Relaxed structures: AsP

In a sheet of AsP, one As atom in 24 was replaced by Si or Ge. All runs used one cell of 48 atoms, in which the atoms and the in-plane lattice relaxed.

A sheet of AsP, relaxed in r2SCAN:
48
Lattice="11.8576 10.2989 0 -11.8576 10.2989 0 0 0 14.4442" pbc="T T F"
As -1.019 3.433 6.508
As -6.948 6.866 6.508
As -1.019 6.866 6.508
As 4.91 6.866 6.508
As -6.948 10.299 6.508
As -1.019 10.299 6.508
As 4.91 10.299 6.508
As 10.839 10.299 6.508
As -6.948 13.732 6.508
As -1.019 13.732 6.508
As 4.91 13.732 6.508
As -1.019 17.165 6.508
P -3.918 5.149 6.638
P 2.011 5.149 6.638
P -9.846 8.582 6.638
P -3.918 8.582 6.638
P 2.011 8.582 6.638
P 7.94 8.582 6.638
P -9.846 12.015 6.638
P -3.918 12.015 6.638
P 2.011 12.015 6.638
P 7.94 12.015 6.638
P -3.918 15.448 6.638
P 2.011 15.448 6.638
P -2.011 5.149 7.806
P 3.918 5.149 7.806
P -7.94 8.582 7.806
P -2.011 8.582 7.806
P 3.918 8.582 7.806
P 9.846 8.582 7.806
P -7.94 12.015 7.806
P -2.011 12.015 7.806
P 3.918 12.015 7.806
P 9.846 12.015 7.806
P -2.011 15.448 7.806
P 3.918 15.448 7.806
As 1.019 3.433 7.936
As -4.91 6.866 7.936
As 1.019 6.866 7.936
As 6.948 6.866 7.936
As -10.839 10.299 7.936
As -4.91 10.299 7.936
As 1.019 10.299 7.936
As 6.948 10.299 7.936
As -4.91 13.732 7.936
As 1.019 13.732 7.936
As 6.948 13.732 7.936
As 1.019 17.165 7.936

A sheet of AsP, relaxed in PBEsol:
48
Lattice="11.7405 10.1984 0 -11.7405 10.1984 0 0 0 14.4442" pbc="T T F"
As -1.009 3.399 6.498
As -6.88 6.799 6.498
As -1.009 6.799 6.498
As 4.861 6.799 6.498
As -6.88 10.198 6.498
As -1.009 10.198 6.498
As 4.861 10.198 6.498
As 10.731 10.198 6.498
As -6.88 13.598 6.498
As -1.009 13.598 6.498
As 4.861 13.598 6.498
As -1.009 16.997 6.498
P -3.879 5.099 6.626
P 1.992 5.099 6.626
P -9.749 8.499 6.626
P -3.879 8.499 6.626
P 1.992 8.499 6.626
P 7.862 8.499 6.626
P -9.749 11.898 6.626
P -3.879 11.898 6.626
P 1.992 11.898 6.626
P 7.862 11.898 6.626
P -3.879 15.298 6.626
P 1.992 15.298 6.626
P -1.992 5.099 7.818
P 3.879 5.099 7.818
P -7.862 8.499 7.818
P -1.992 8.499 7.818
P 3.879 8.499 7.818
P 9.749 8.499 7.818
P -7.862 11.898 7.818
P -1.992 11.898 7.818
P 3.879 11.898 7.818
P 9.749 11.898 7.818
P -1.992 15.298 7.818
P 3.879 15.298 7.818
As 1.009 3.399 7.946
As -4.861 6.799 7.946
As 1.009 6.799 7.946
As 6.88 6.799 7.946
As -10.731 10.198 7.946
As -4.861 10.198 7.946
As 1.009 10.198 7.946
As 6.88 10.198 7.946
As -4.861 13.598 7.946
As 1.009 13.598 7.946
As 6.88 13.598 7.946
As 1.009 16.997 7.946

A sheet of AsP, relaxed in r2SCAN+D3(BJ):
48
Lattice="11.8186 10.2658 0 -11.8186 10.2658 0 0 0 14.4442" pbc="T T F"
As -1.015 3.422 6.507
As -6.924 6.844 6.507
As -1.015 6.844 6.507
As 4.895 6.844 6.507
As -6.924 10.266 6.507
As -1.015 10.266 6.507
As 4.894 10.266 6.507
As 10.804 10.266 6.507
As -6.924 13.688 6.507
As -1.015 13.688 6.507
As 4.895 13.688 6.507
As -1.015 17.11 6.507
P -3.905 5.133 6.637
P 2.004 5.133 6.637
P -9.815 8.555 6.637
P -3.905 8.555 6.637
P 2.004 8.555 6.637
P 7.913 8.555 6.637
P -9.815 11.977 6.637
P -3.905 11.977 6.637
P 2.004 11.977 6.637
P 7.913 11.977 6.637
P -3.905 15.399 6.637
P 2.004 15.399 6.637
P -2.004 5.133 7.807
P 3.905 5.133 7.807
P -7.913 8.555 7.807
P -2.004 8.555 7.807
P 3.905 8.555 7.807
P 9.815 8.555 7.807
P -7.913 11.977 7.807
P -2.004 11.977 7.807
P 3.905 11.977 7.807
P 9.815 11.977 7.807
P -2.004 15.399 7.807
P 3.905 15.399 7.807
As 1.015 3.422 7.937
As -4.895 6.844 7.937
As 1.015 6.844 7.937
As 6.924 6.844 7.937
As -10.804 10.266 7.937
As -4.894 10.266 7.937
As 1.015 10.266 7.937
As 6.924 10.266 7.937
As -4.895 13.688 7.937
As 1.015 13.688 7.937
As 6.924 13.688 7.937
As 1.015 17.11 7.937

A sheet of AsP, relaxed in HSE06:
48
Lattice="11.8125 10.2595 0 -11.8125 10.2595 0 0 0 14.4442" pbc="T T F"
As -1.016 3.42 6.511
As -6.922 6.84 6.511
As -1.016 6.84 6.511
As 4.89 6.84 6.511
As -6.922 10.259 6.511
As -1.016 10.259 6.511
As 4.89 10.259 6.511
As 10.796 10.259 6.511
As -6.922 13.679 6.511
As -1.016 13.679 6.511
As 4.89 13.679 6.511
As -1.016 17.099 6.511
P -3.902 5.13 6.638
P 2.004 5.13 6.638
P -9.808 8.55 6.638
P -3.902 8.55 6.638
P 2.004 8.55 6.638
P 7.91 8.55 6.638
P -9.808 11.969 6.638
P -3.902 11.969 6.638
P 2.004 11.969 6.638
P 7.91 11.969 6.638
P -3.902 15.389 6.638
P 2.004 15.389 6.638
P -2.004 5.13 7.806
P 3.902 5.13 7.806
P -7.91 8.55 7.806
P -2.004 8.55 7.806
P 3.902 8.55 7.806
P 9.808 8.55 7.806
P -7.91 11.969 7.806
P -2.004 11.969 7.806
P 3.902 11.969 7.806
P 9.808 11.969 7.806
P -2.004 15.389 7.806
P 3.902 15.389 7.806
As 1.016 3.42 7.933
As -4.89 6.84 7.933
As 1.016 6.84 7.933
As 6.922 6.84 7.933
As -10.796 10.259 7.933
As -4.89 10.259 7.933
As 1.016 10.259 7.933
As 6.922 10.259 7.933
As -4.89 13.679 7.933
As 1.016 13.679 7.933
As 6.922 13.679 7.933
As 1.016 17.099 7.933

Si substituting for As in a sheet of AsP, 1 in 24, relaxed in r2SCAN:
48
Lattice="11.8731 10.3071 0 -11.8731 10.3071 0 0 0 14.4442" pbc="T T F"
As 10.745 10.307 6.376
As -1.019 3.446 6.486
As -6.936 6.865 6.522
As -1.017 6.878 6.546
As 4.908 6.869 6.533
As -6.938 10.307 6.507
As 4.904 10.307 6.525
As -6.936 13.749 6.522
As -1.017 13.736 6.546
As 4.908 13.745 6.533
As -1.019 17.168 6.486
P 2.06 1.791 6.601
P 7.93 8.571 6.62
As -1.016 10.307 6.56
P 7.93 12.043 6.62
P 2.06 18.823 6.601
P -3.92 5.154 6.657
P 2.007 5.165 6.657
P -3.914 8.587 6.673
P 2.012 8.593 6.679
P -3.914 12.027 6.673
P 2.012 12.021 6.679
P 2.007 15.449 6.657
P -3.92 15.46 6.657
Si -10.878 10.307 7.485
P -2.008 5.139 7.817
P 3.917 5.146 7.823
P -7.935 8.59 7.8
P 3.926 8.59 7.836
P 9.858 8.597 7.753
P -7.935 12.024 7.8
P 3.926 12.024 7.836
P 9.858 12.017 7.753
P -2.008 15.476 7.817
P 3.917 15.468 7.823
As 1.006 3.435 7.932
As 6.953 6.872 7.95
P -2.014 8.587 7.852
As 6.966 10.307 7.919
P -2.014 12.027 7.852
As 6.953 13.743 7.95
As 1.006 17.179 7.932
As -4.907 6.864 7.963
As 1.023 6.872 7.973
As -4.918 10.307 7.959
As 1.025 10.307 7.984
As -4.907 13.75 7.963
As 1.023 13.742 7.973

Si substituting for As in a sheet of AsP, 1 in 24, relaxed in PBEsol:
48
Lattice="11.757 10.2087 0 -11.757 10.2087 0 0 0 14.4442" pbc="T T F"
As 10.612 10.209 6.35
As -1.006 3.41 6.479
As -6.869 6.805 6.529
As -1.008 6.809 6.529
As 4.861 6.797 6.523
As -6.873 10.209 6.511
As -1.008 10.209 6.53
As 4.861 10.209 6.505
As -6.869 13.613 6.529
As -1.008 13.608 6.529
As 4.861 13.62 6.523
As -1.006 17.007 6.479
P 2.051 1.792 6.595
P 1.994 8.508 6.646
P 7.854 8.484 6.618
P 1.994 11.91 6.646
P 7.854 11.933 6.618
P 2.051 18.626 6.595
P -3.882 5.103 6.651
P 1.984 5.109 6.652
P -3.879 8.505 6.659
P -3.879 11.913 6.659
P -3.882 15.314 6.651
P 1.984 15.308 6.652
Si -10.781 10.209 7.465
P -1.986 5.088 7.829
P 3.875 5.098 7.841
P -7.856 8.512 7.833
P 3.885 8.51 7.834
P 9.766 8.518 7.77
P -7.856 11.906 7.833
P 3.885 11.908 7.834
P 9.766 11.9 7.77
P -1.986 15.329 7.829
P 3.875 15.32 7.841
P -1.992 8.509 7.851
As 6.896 10.209 7.929
P -1.992 11.909 7.851
As 0.991 3.402 7.955
As -4.851 6.799 7.981
As 1.014 6.814 7.973
As 6.881 6.803 7.967
As -4.866 10.209 7.971
As 1.018 10.209 7.967
As -4.851 13.618 7.981
As 1.014 13.603 7.973
As 6.881 13.615 7.967
As 0.991 17.016 7.955

Si substituting for As in a sheet of AsP, 1 in 24, relaxed in r2SCAN+D3(BJ):
48
Lattice="11.8371 10.2769 0 -11.8371 10.2769 0 0 0 14.4442" pbc="T T F"
As 10.708 10.277 6.381
As -1.015 3.434 6.49
As -6.914 6.845 6.522
As 4.895 6.848 6.529
As -1.014 6.857 6.539
As -6.917 10.277 6.51
As -1.013 10.277 6.548
As 4.892 10.277 6.52
As -6.914 13.708 6.522
As -1.014 13.697 6.539
As 4.895 13.706 6.529
As -1.015 17.119 6.49
P 2.054 1.789 6.61
P 7.905 8.545 6.624
P 7.905 12.009 6.624
P 2.054 18.765 6.61
P -3.909 5.138 6.657
P 1.999 5.149 6.656
P -3.904 8.562 6.669
P 2.005 8.567 6.67
P -3.904 11.992 6.669
P 2.005 11.986 6.67
P -3.909 15.416 6.657
P 1.999 15.404 6.656
Si -10.847 10.277 7.494
P -2.001 5.125 7.818
P 3.906 5.132 7.823
P -7.907 8.563 7.807
P -2.006 8.563 7.845
P 3.914 8.565 7.83
P 9.826 8.571 7.761
P -7.907 11.991 7.807
P -2.006 11.991 7.845
P 3.914 11.989 7.83
P 9.826 11.983 7.761
P -2.001 15.429 7.818
P 3.906 15.422 7.823
As 1.002 3.43 7.94
As 6.942 10.277 7.922
As 1.002 17.124 7.94
As -4.891 6.845 7.964
As 1.019 6.855 7.968
As 6.929 6.85 7.953
As -4.902 10.277 7.959
As 1.021 10.277 7.974
As -4.891 13.709 7.964
As 1.019 13.699 7.968
As 6.929 13.704 7.953

Si substituting for As in a sheet of AsP, 1 in 24, relaxed in HSE06:
48
Lattice="11.8293 10.2681 0 -11.8293 10.2681 0 0 0 14.4442" pbc="T T F"
As 10.689 10.268 6.37
As -1.016 3.432 6.489
As -6.911 6.84 6.531
As 4.889 6.841 6.538
As -1.014 6.851 6.547
As -6.913 10.268 6.51
As 4.887 10.268 6.527
As -6.911 13.696 6.531
As -1.014 13.685 6.547
As 4.889 13.695 6.538
As -1.016 17.104 6.489
P 2.06 1.796 6.588
P 7.9 8.537 6.626
As -1.014 10.268 6.557
P 7.9 11.999 6.626
P 2.06 18.74 6.588
P -3.905 5.134 6.662
P 1.999 5.144 6.661
P -3.9 8.554 6.673
P 2.005 8.559 6.675
P -3.9 11.982 6.673
P 2.005 11.977 6.675
P -3.905 15.402 6.662
P 1.999 15.392 6.661
Si -10.836 10.268 7.451
P -2 5.119 7.819
P 3.901 5.126 7.827
P -7.908 8.561 7.802
P -2.006 8.556 7.849
P 3.91 8.558 7.834
P 9.822 8.565 7.755
P -7.908 11.976 7.802
P -2.006 11.98 7.849
P 3.91 11.979 7.834
P 9.822 11.971 7.755
P -2 15.417 7.819
P 3.901 15.41 7.827
As 1.003 3.418 7.931
As 6.94 10.268 7.92
As 1.003 17.119 7.931
As -4.886 6.839 7.966
As 1.02 6.848 7.97
As 6.927 6.844 7.953
As -4.899 10.268 7.957
As 1.023 10.268 7.975
As -4.886 13.697 7.966
As 1.02 13.688 7.97
As 6.927 13.692 7.953

Ge substituting for As in a sheet of AsP, 1 in 24, relaxed in r2SCAN:
48
Lattice="11.8895 10.3247 0 -11.8895 10.3247 0 0 0 14.4442" pbc="T T F"
As 10.73 10.325 6.402
As -1.014 3.443 6.498
As -6.938 6.871 6.523
As -1.02 6.887 6.533
As 4.913 6.878 6.516
As -6.954 10.325 6.528
As -1.021 10.325 6.539
As 4.913 10.325 6.502
As -6.938 13.779 6.523
As -1.02 13.762 6.533
As 4.913 13.771 6.516
As -1.014 17.206 6.498
P -3.92 5.159 6.649
P 2.009 5.182 6.649
P 2.014 8.611 6.65
P 7.936 8.58 6.618
P 2.014 12.038 6.65
P 7.936 12.069 6.618
P -3.92 15.49 6.649
P 2.009 15.468 6.649
P 2.076 1.819 6.656
P -3.922 8.602 6.666
P -3.922 12.047 6.666
P 2.076 18.83 6.656
Ge -10.913 10.325 7.647
P -2.009 5.147 7.812
P 3.921 5.163 7.815
P -7.924 8.585 7.82
P -2.015 8.603 7.835
P 3.928 8.607 7.809
P 9.851 8.608 7.764
P -2.015 12.046 7.835
P 3.928 12.042 7.809
P 9.851 12.042 7.764
P -7.924 12.064 7.82
P -2.009 15.502 7.812
P 3.921 15.486 7.815
As 1.012 3.475 7.95
As 6.952 6.88 7.939
As 6.967 10.325 7.908
As 6.952 13.77 7.939
As 1.012 17.174 7.95
As -4.904 6.869 7.957
As 1.028 6.898 7.952
As -4.919 10.325 7.959
As 1.028 10.325 7.954
As -4.904 13.78 7.957
As 1.028 13.751 7.952

Ge substituting for As in a sheet of AsP, 1 in 24, relaxed in PBEsol:
48
Lattice="11.7733 10.226 0 -11.7733 10.226 0 0 0 14.4442" pbc="T T F"
As 10.589 10.226 6.367
As -0.999 3.407 6.489
As -6.871 6.811 6.531
As -1.011 6.818 6.519
As 4.864 6.805 6.507
As -6.891 10.226 6.536
As -1.012 10.226 6.514
As 4.87 10.226 6.485
As -6.871 13.641 6.531
As -1.011 13.634 6.519
As 4.864 13.647 6.507
As -0.999 17.045 6.489
P 2.073 1.826 6.644
P -3.881 5.108 6.642
P 1.985 5.126 6.645
P 1.996 8.527 6.621
P 7.858 8.493 6.616
P 1.996 11.925 6.621
P 7.858 11.959 6.616
P -3.881 15.344 6.642
P 1.985 15.326 6.645
P 2.073 18.626 6.644
P -3.887 8.52 6.655
P -3.887 11.932 6.655
Ge -10.817 10.226 7.603
P -1.985 5.095 7.822
P 3.879 5.113 7.833
P -1.993 8.523 7.838
P 3.888 8.526 7.81
P 9.759 8.527 7.778
P -1.993 11.929 7.838
P 3.888 11.926 7.81
P 9.759 11.925 7.778
P 3.879 15.339 7.833
P -1.985 15.357 7.822
P -7.845 8.506 7.856
As 1.022 10.226 7.944
As 6.899 10.226 7.918
P -7.845 11.946 7.856
As 0.996 3.442 7.972
As -4.846 6.803 7.974
As 1.019 6.84 7.955
As 6.879 6.809 7.956
As -4.867 10.226 7.973
As -4.846 13.649 7.974
As 1.019 13.612 7.955
As 6.879 13.643 7.956
As 0.996 17.01 7.972

Ge substituting for As in a sheet of AsP, 1 in 24, relaxed in r2SCAN+D3(BJ):
48
Lattice="11.8531 10.2937 0 -11.8531 10.2937 0 0 0 14.4442" pbc="T T F"
As 10.693 10.294 6.405
As -1.01 3.432 6.499
As -6.915 6.85 6.52
As -1.016 6.866 6.53
As 4.899 6.857 6.513
As -6.932 10.294 6.526
As -1.017 10.294 6.533
As 4.9 10.294 6.5
As -6.915 13.737 6.52
As -1.016 13.722 6.53
As 4.899 13.73 6.513
As -1.01 17.155 6.499
P -3.909 5.143 6.649
P 2.001 5.166 6.649
P 2.007 8.585 6.647
P 7.91 8.554 6.621
P 2.007 12.002 6.647
P 7.91 12.033 6.621
P -3.909 15.444 6.649
P 2.001 15.421 6.649
P 2.071 1.817 6.658
P -3.911 8.576 6.663
P -3.911 12.011 6.663
P 2.071 18.771 6.658
Ge -10.88 10.294 7.65
P -2.002 5.132 7.812
P 3.91 5.148 7.814
P -7.897 8.558 7.821
P -2.007 8.578 7.833
P 3.916 8.581 7.807
P 9.82 8.58 7.77
P -7.897 12.029 7.821
P -2.007 12.009 7.833
P 3.916 12.006 7.807
P 9.82 12.007 7.77
P 3.91 15.44 7.814
P -2.002 15.455 7.812
As 6.928 6.858 7.942
As 6.944 10.294 7.911
As 6.928 13.729 7.942
As 1.008 3.467 7.955
As -4.889 6.849 7.957
As 1.024 6.879 7.952
As -4.904 10.294 7.958
As 1.024 10.294 7.953
As -4.889 13.738 7.957
As 1.024 13.708 7.952
As 1.008 17.121 7.955

Ge substituting for As in a sheet of AsP, 1 in 24, relaxed in HSE06:
48
Lattice="11.8471 10.2856 0 -11.8471 10.2856 0 0 0 14.4442" pbc="T T F"
As 10.665 10.286 6.388
As -1.011 3.43 6.499
As -6.912 6.846 6.533
As 4.893 6.85 6.523
As -1.017 6.86 6.538
As -6.929 10.286 6.529
As -1.017 10.286 6.541
As 4.895 10.286 6.508
As -6.912 13.725 6.533
As -1.017 13.711 6.538
As 4.893 13.721 6.523
As -1.011 17.141 6.499
P 2.083 1.832 6.629
P 7.904 8.546 6.624
P 7.904 12.025 6.624
P 2.083 18.74 6.629
P -3.906 5.139 6.655
P 2.001 5.162 6.656
P -3.907 8.569 6.669
P 2.007 8.578 6.652
P -3.907 12.002 6.669
P 2.007 11.993 6.652
P -3.906 15.432 6.655
P 2.001 15.41 6.656
Ge -10.869 10.286 7.584
P -2 5.126 7.813
P 3.906 5.142 7.819
P -7.899 8.556 7.82
P -2.007 8.571 7.836
P 3.913 8.575 7.811
P 9.815 8.574 7.764
P -7.899 12.015 7.82
P -2.007 12 7.836
P 3.913 11.997 7.811
P 9.815 11.997 7.764
P -2 15.445 7.813
P 3.906 15.429 7.819
As 1.009 3.455 7.946
As 6.926 6.852 7.944
As 6.943 10.286 7.91
As 6.926 13.719 7.944
As 1.009 17.117 7.946
As -4.882 6.844 7.961
As 1.024 6.873 7.954
As -4.901 10.286 7.957
As 1.026 10.286 7.952
As -4.882 13.727 7.961
As 1.024 13.698 7.954
